Tetragonal Pt8Si3Ge from first principles

This crystal was built from Pt2Si (I4/mmm) by replacing 25% of the Si by Ge in an ordered pattern.

VASP relaxed the cell in PBEsol, with PBE PAW potentials (Si, Ge_d, Pt), a 500 eV cutoff, Gaussian smearing of 0.1 eV. A copy was also relaxed with the machine-learned potential PET-OMat-S.

Computing times, on virtual CPUs of a shared server
Method | k-points | One run
PBEsol (VASP) | 6×6×6 | 3.4 min on 2 CPUs
PET-OMat-S | n/a | under 1 s on 1 CPU
One run is the wall time to compute the 12-atom cell from scratch, at fixed geometry with those k-points, plus any analysis of its bands, orbitals and charges, which differs between methods.

The density of states is a broadened average over interpolated bands, and can be 20% or more from the value at the Fermi level itself. The k-mesh alone can make changes of about 3% in the density of states, so its trend here is hardly resolved.

The crystal is tetragonal (I4/mmm). Its primitive cell in POSCAR format:
Pt8Si3Ge
1.0
3.9419 -3.9419 0
-3.9419 -3.9419 0
-3.9419 0 -6.0121
Ge Si Pt
1 3 8
Direct
0 0 0
0.25 0.25 0.5
0.5 0.5 0
0.75 0.75 0.5
0.1253 0.8747 0.7453
0.38 0.1253 0.2547
0.62 0.38 0.7453
0.8747 0.62 0.2547
0.62 0.8747 0.7453
0.8747 0.1253 0.2547
0.1253 0.38 0.7453
0.38 0.62 0.2547

Method | Formation energy (eV/atom) | Volume per atom (Å³) | Bulk modulus (GPa) | Density of states within 0.4 eV of E_F (states/eV per atom)
PBEsol | −0.663 | 15.57 | n/a | 0.27
PET-OMat-S | −0.631 | 16.07 | 195 | n/a

It has no band gap in PBEsol, and the states at the Fermi level are mainly Pt d.

At 0 K, PET-OMat-S finds no imaginary vibration in a supercell of 48 atoms. Its PBEsol energy of mixing from Pt2Si and Pt2Ge in the I4/mmm structure is +4 meV/atom.